Relaxed structures: Si4C3Ge

In Si4C3Ge, every Si atom was replaced by Sn or Pb. Each began in the structure of Si4C3Ge, and the atoms and the lattice relaxed within its symmetry.

Si4C3Ge (P-43m), relaxed in PBE+D3(BJ) (CP2K):
{"group": "P-43m", "cell": {"a": 4.649}, "sites": [["C", "3d", 0, 0, 0.5], ["Ge", "1b", 0.5, 0.5, 0.5], ["Si", "4e", 0.2268, 0.2268, 0.2268]]}

Sn4C3Ge (P-43m), relaxed in PBE (VASP):
{"group": "P-43m", "cell": {"a": 5.375}, "sites": [["C", "3d", 0, 0, 0.5], ["Ge", "1b", 0.5, 0.5, 0.5], ["Sn", "4e", 0.2311, 0.2311, 0.2311]]}

Sn4C3Ge (P-43m), relaxed in LDA (our DFT code):
{"group": "P-43m", "cell": {"a": 5.264}, "sites": [["C", "3d", 0, 0, 0.5], ["Ge", "1b", 0.5, 0.5, 0.5], ["Sn", "4e", 0.2311, 0.2311, 0.2311]]}

Sn4C3Ge (P-43m), relaxed in PBE+D3(BJ) (CP2K):
{"group": "P-43m", "cell": {"a": 5.362}, "sites": [["C", "3d", 0, 0, 0.5], ["Ge", "1b", 0.5, 0.5, 0.5], ["Sn", "4e", 0.2326, 0.2326, 0.2326]]}

Pb4C3Ge (P-43m), relaxed in PBE (VASP):
{"group": "P-43m", "cell": {"a": 5.647}, "sites": [["C", "3d", 0, 0, 0.5], ["Ge", "1b", 0.5, 0.5, 0.5], ["Pb", "4e", 0.232, 0.232, 0.232]]}

Pb4C3Ge (P-43m), relaxed in LDA (our DFT code):
{"group": "P-43m", "cell": {"a": 5.5}, "sites": [["C", "3d", 0, 0, 0.5], ["Ge", "1b", 0.5, 0.5, 0.5], ["Pb", "4e", 0.2321, 0.2321, 0.2321]]}

Pb4C3Ge (P-43m), relaxed in r2SCAN (our DFT code):
{"group": "P-43m", "cell": {"a": 5.583}, "sites": [["C", "3d", 0, 0, 0.5], ["Ge", "1b", 0.5, 0.5, 0.5], ["Pb", "4e", 0.2327, 0.2327, 0.2327]]}

Pb4C3Ge (P-43m), relaxed in PBE+D3(BJ) (CP2K):
{"group": "P-43m", "cell": {"a": 5.638}, "sites": [["C", "3d", 0, 0, 0.5], ["Ge", "1b", 0.5, 0.5, 0.5], ["Pb", "4e", 0.2335, 0.2335, 0.2335]]}
